Magnetic moments of Pd5Ni2Cu3B2 (F-43m)

The starting structure is that of Pd5Cu5B2 (F-43m), with the Cu on one of its sites replaced by Ni.

VASP relaxed the atoms and the lattice in PBE, with PBE PAW potentials (B, Ni_pv, Cu, Pd), a 520 eV cutoff, Gaussian smearing of 0.1 eV and 4×4×4 k-points along the computed cell's own vectors. The spins are collinear and spin–orbit coupling is left out, so no moment has an orbital part. An atom's moment is the part within a sphere round it, so the atoms' moments needn't add up to the cell's. In a test, a search of spin orders like the one below ended with antiparallel spins for three in four known antiferromagnets, and with parallel ones for seven in eight ferromagnets.

Computing times, on virtual CPUs of a shared Intel Xeon server
Method | k-points | Work | Runs | Total CPU time
PBE (VASP) | 4×4×4 | 1 cell of 24 atoms, relaxed | 4 | 2.3 h
A total includes any relaxation, mostly from another method's geometry, and further runs for band edges, spin states, other properties or references, whose cells and meshes can differ.

The PBE formation energy is against the pure elements, each relaxed by the same method, and has no fitted corrections. In a test on known compounds, such values lay typically 0.05 eV per atom from measured enthalpies, and over 0.18 in one case of ten. It doesn't show whether the crystal is stable against other compounds.

Net spin moment of the 24-atom cell: PBE gives 1.04 μB
Formation energy: PBE gives −0.119 eV/atom
Volume: PBE gives 12.28 Å³ per atom

In PBE the state given has parallel spins, and no gap or one of under 0.1 eV. Its spins started with sizes of 1.5 μB on Ni. The crystal was first relaxed from a start with parallel spins, and two other patterns of signs were then tried at that geometry. The first state is the one given. The nearest other had no atom with a moment of 0.1 μB or more, with a net moment of 0.00 μB for this cell, and lay 2 meV per atom of Ni above it. So small a difference leaves the true order open. The relaxation kept the symmetry of the atoms and their starting spins. Any distortions of under 0.02 Å were then averaged out.

The crystal is cubic, F-43m (No. 216), with a = 10.563 Å. These and the sites are of the conventional cell, and the computed one has 24 atoms.

Element | Site | Position | Spin moment in PBE (μB)
B | 16e | 0.1127, 0.1127, 0.6127 | 0.00
Ni | 16e | 0.1685, 0.1685, 0.1685 | 0.23
Cu | 24f | 0, 0, 0.1750 | 0.00
Pd | 24g | 0.0534, 1/4, 3/4 | 0.01
Pd | 16e | 0.0954, 0.0954, 0.4046 | 0.01